Relaxed structures: TaWMo2Se8

Biaxial strain was applied to TaWMo2Se8 in the (010) plane. Positive strain is tensile. Indices refer to the conventional cell of the ordered crystal (Pmm2). On the hexagonal axes of the simpler crystal in which Ta and W aren't told apart, (010) is of the type {0001}. The atoms and the rest of the lattice relaxed, so that the only stress is the imposed one.

TaWMo2Se8 (Pmm2), relaxed in r2SCAN+D3(BJ) (VASP):
{"group": "Pmm2", "cell": {"a": 3.342, "b": 12.923, "c": 5.79}, "sites": [["Mo", "1b", 0, 0.5, 0.6669], ["Mo", "1d", 0.5, 0.5, 0.1667], ["Se", "2g", 0, 0.1269, 0.6693], ["Se", "2g", 0, 0.3729, 0.3335], ["Se", "2h", 0.5, 0.1316, 0.1643], ["Se", "2h", 0.5, 0.3728, 0.8334], ["Ta", "1a", 0, 0, 0.3249], ["W", "1c", 0.5, 0, 0.8405]]}

TaWMo2Se8 (Pmm2), +0.75% biaxial strain in the (010) plane, relaxed in r2SCAN+D3(BJ) (VASP):
{"group": "Pmm2", "cell": {"a": 3.367, "b": 12.885, "c": 5.833}, "sites": [["Mo", "1b", 0, 0.5, 0.6669], ["Mo", "1d", 0.5, 0.5, 0.1668], ["Se", "2g", 0, 0.1268, 0.6695], ["Se", "2g", 0, 0.3732, 0.3335], ["Se", "2h", 0.5, 0.131, 0.164], ["Se", "2h", 0.5, 0.3731, 0.8335], ["Ta", "1a", 0, 0, 0.3257], ["W", "1c", 0.5, 0, 0.8395]]}

TaWMo2Se8 (Pmm2), +0.75% biaxial strain in the (010) plane, relaxed in PBE+D3(BJ) (VASP):
{"group": "Pmm2", "cell": {"a": 3.343, "b": 12.602, "c": 5.794}, "sites": [["Mo", "1b", 0, 0.5, 0.6669], ["Mo", "1d", 0.5, 0.5, 0.1668], ["Se", "2g", 0, 0.1318, 0.6697], ["Se", "2g", 0, 0.369, 0.3335], ["Se", "2h", 0.5, 0.1354, 0.1638], ["Se", "2h", 0.5, 0.369, 0.8335], ["Ta", "1a", 0, 0, 0.328], ["W", "1c", 0.5, 0, 0.8376]]}

TaWMo2Se8 (Pmm2), +1.5% biaxial strain in the (010) plane, relaxed in r2SCAN+D3(BJ) (VASP):
{"group": "Pmm2", "cell": {"a": 3.392, "b": 12.848, "c": 5.877}, "sites": [["Mo", "1b", 0, 0.5, 0.6668], ["Mo", "1d", 0.5, 0.5, 0.1667], ["Se", "2g", 0, 0.1267, 0.6699], ["Se", "2g", 0, 0.3734, 0.3334], ["Se", "2h", 0.5, 0.1304, 0.1638], ["Se", "2h", 0.5, 0.3734, 0.8334], ["Ta", "1a", 0, 0, 0.3268], ["W", "1c", 0.5, 0, 0.8385]]}

TaWMo2Se8 (Pmm2), +1.5% biaxial strain in the (010) plane, relaxed in PBE+D3(BJ) (VASP):
{"group": "Pmm2", "cell": {"a": 3.368, "b": 12.569, "c": 5.837}, "sites": [["Mo", "1b", 0, 0.5, 0.6668], ["Mo", "1d", 0.5, 0.5, 0.1668], ["Se", "2g", 0, 0.1317, 0.67], ["Se", "2g", 0, 0.3693, 0.3335], ["Se", "2h", 0.5, 0.1347, 0.1635], ["Se", "2h", 0.5, 0.3693, 0.8335], ["Ta", "1a", 0, 0, 0.3291], ["W", "1c", 0.5, 0, 0.8364]]}

TaWMo2Se8 (Pmm2), +2.25% biaxial strain in the (010) plane, relaxed in r2SCAN+D3(BJ) (VASP):
{"group": "Pmm2", "cell": {"a": 3.417, "b": 12.811, "c": 5.92}, "sites": [["Mo", "1b", 0, 0.5, 0.6667], ["Mo", "1d", 0.5, 0.5, 0.1667], ["Se", "2g", 0, 0.1265, 0.6702], ["Se", "2g", 0, 0.3737, 0.3334], ["Se", "2h", 0.5, 0.13, 0.1637], ["Se", "2h", 0.5, 0.3736, 0.8334], ["Ta", "1a", 0, 0, 0.3273], ["W", "1c", 0.5, 0, 0.8381]]}

TaWMo2Se8 (Pmm2), +2.25% biaxial strain in the (010) plane, relaxed in PBE+D3(BJ) (VASP):
{"group": "Pmm2", "cell": {"a": 3.393, "b": 12.537, "c": 5.88}, "sites": [["Mo", "1b", 0, 0.5, 0.6666], ["Mo", "1d", 0.5, 0.5, 0.1666], ["Se", "2g", 0, 0.1314, 0.6704], ["Se", "2g", 0, 0.3697, 0.3333], ["Se", "2h", 0.5, 0.1342, 0.1635], ["Se", "2h", 0.5, 0.3696, 0.8333], ["Ta", "1a", 0, 0, 0.3294], ["W", "1c", 0.5, 0, 0.8366]]}

TaWMo2Se8 (Pmm2), +2.25% biaxial strain in the (010) plane, other dimensions held, relaxed in r2SCAN+D3(BJ) (VASP):
{"group": "Pmm2", "cell": {"a": 3.417, "b": 12.922, "c": 5.92}, "sites": [["Mo", "1b", 0, 0.5, 0.6669], ["Mo", "1d", 0.5, 0.5, 0.1668], ["Se", "2g", 0, 0.1255, 0.67], ["Se", "2g", 0, 0.3746, 0.3335], ["Se", "2h", 0.5, 0.129, 0.1636], ["Se", "2h", 0.5, 0.3746, 0.8335], ["Ta", "1a", 0, 0, 0.327], ["W", "1c", 0.5, 0, 0.8381]]}

TaWMo2Se8 (Pmm2), +2.25% biaxial strain in the (010) plane, other dimensions held, relaxed in PBE+D3(BJ) (VASP):
{"group": "Pmm2", "cell": {"a": 3.393, "b": 12.637, "c": 5.88}, "sites": [["Mo", "1b", 0, 0.5, 0.6666], ["Mo", "1d", 0.5, 0.5, 0.1665], ["Se", "2g", 0, 0.1304, 0.6704], ["Se", "2g", 0, 0.3706, 0.3332], ["Se", "2h", 0.5, 0.1333, 0.1636], ["Se", "2h", 0.5, 0.3705, 0.8333], ["Ta", "1a", 0, 0, 0.3292], ["W", "1c", 0.5, 0, 0.8367]]}
